InFBrI (R3m)

InFBrI was modelled from YHBrI (R3m) by replacing Y by Sc, then replacing H by F, then replacing Sc by In.

We optimised the atoms and lattice with plane-wave HSE06+D3 in VASP, keeping the symmetry. We then ran RPA@r2SCAN (VASP) on the result. For comparison we relaxed it with r2SCAN+D3(BJ) (our DFT code).

Computing times, on virtual CPUs of a shared AMD EPYC server
Method | k-points | One run
HSE06+D3 (VASP) | 4×4×4 | not given
r2SCAN+D3(BJ) (our DFT code) | 9×9×9 | 64 s on 1 CPU
r2SCAN+rVV10 (VASP) | 9×9×9 | not given
DD-PBE0 (VASP) | 5×5×5 | not given
RPA@r2SCAN (VASP) | n/a | not given
One run is the wall time to compute the 4-atom cell from scratch, at fixed geometry with those k-points, plus any analysis of its bands, orbitals and charges, which differs between methods. One run of DD-PBE0 (VASP) leaves out the run for its permittivity. Semilocal runs correct the energies, forces and stresses of HSE06+D3 (VASP) for a coarse k-mesh, and a single run's time leaves them out. The RPA's time for a cell covers about twenty starts of its program, on the primitive cell and several k-meshes, which count as one run.

A machine-learned potential finds that this structure, once disturbed, distorts and gains at least 178 meV per atom. Spin-orbit coupling is left out of the properties listed below, though the crystal holds I. The formation energy's elemental references include the Br2 molecule and the I2 molecule. The RPA's numerical error is about 5 meV per atom in a crystal with a clear gap and 15 in one without, or at times three times that, so it doesn't resolve smaller differences. HSE06+D3 (VASP): In tests on layered crystals, this functional mostly had a layer's own lattice within 1%, but put the layers 2 to 3% too far apart. The HSE06+D3 k-mesh is coarse, which can put its gap about 0.05 eV off.

The crystal is trigonal (R3m). Its primitive cell in POSCAR format:
InFBrI
1.0
1.9897 -3.4463 0
3.9794 0 0
-1.9897 1.1488 7.3812
F Br In I
1 1 1 1
Direct
0.6672 0.6672 0.0017
0.4148 0.4148 0.2444
0.9991 0.9991 0.9974
0.2395 0.2395 0.7186

At 0 K, HSE06+D3 finds no imaginary vibration at the zone centre, though rVV10 in our DFT code finds it unstable against strain.

Band gap (eV): HSE06+D3 gives 1.67, r2SCAN+D3(BJ) gives 1.16
Formation energy (eV/atom): r2SCAN+D3(BJ) gives −1.383, RPA@r2SCAN gives −1.231
Volume per atom (Å³): HSE06+D3 gives 25.31, r2SCAN+D3(BJ) gives 24.81
Harmonic-mean electron mass (m_e): r2SCAN+D3(BJ) gives 0.207

In HSE06+D3 the gap is nearly direct; the valence edge is mainly I p. rVV10 in our DFT code disagrees on the band gap, giving 0.32 eV. All-electron LDA in the program FLEUR disagrees on the band gap, giving 0.60 eV.